Relaxed structures: KRuO4

Biaxial strain was applied to KRuO4 in the (110) plane. Positive strain is tensile. Indices refer to the conventional cell of the ordered crystal (I41/a). The atoms and the rest of the lattice relaxed, so that the only stress is the imposed one.

KRuO4 (I41/a), +1.5% biaxial strain in the (110) plane, spin-polarized, relaxed in PBEsol (Quantum ESPRESSO):
{"group": "C2/c", "cell": {"a": 7.871, "b": 12.767, "c": 5.61, "beta": 133.95}, "sites": [["K", "4e", 0, 0.3756, 0.75], ["O", "8f", 0.1198, 0.2023, 0.1434], ["O", "8f", 0.222, 0.0493, 0.5874], ["Ru", "4e", 0, 0.1255, 0.25]]}

KRuO4 (I41/a), +3% biaxial strain in the (110) plane, spin-polarized, relaxed in PBEsol (Quantum ESPRESSO):
{"group": "C2/c", "cell": {"a": 7.787, "b": 12.955, "c": 5.597, "beta": 132.93}, "sites": [["K", "4e", 0, 0.3761, 0.75], ["O", "8f", 0.1186, 0.202, 0.139], ["O", "8f", 0.2211, 0.0509, 0.5808], ["Ru", "4e", 0, 0.1258, 0.25]]}

KRuO4 (I41/a), +4.5% biaxial strain in the (110) plane, spin-polarized, relaxed in PBEsol (Quantum ESPRESSO):
{"group": "C2/c", "cell": {"a": 7.713, "b": 13.144, "c": 5.591, "beta": 131.96}, "sites": [["K", "4e", 0, 0.3762, 0.75], ["O", "8f", 0.1167, 0.2012, 0.1338], ["O", "8f", 0.2205, 0.0521, 0.5737], ["Ru", "4e", 0, 0.1259, 0.25]]}

KRuO4 (I41/a), +4.5% biaxial strain in the (110) plane, other dimensions held, spin-polarized, relaxed in PBEsol (Quantum ESPRESSO):
{"group": "C2/c", "cell": {"a": 7.959, "b": 13.144, "c": 5.756, "beta": 133.74}, "sites": [["K", "4e", 0, 0.3748, 0.75], ["O", "8f", 0.116, 0.1998, 0.1419], ["O", "8f", 0.2199, 0.0509, 0.5764], ["Ru", "4e", 0, 0.125, 0.25]]}
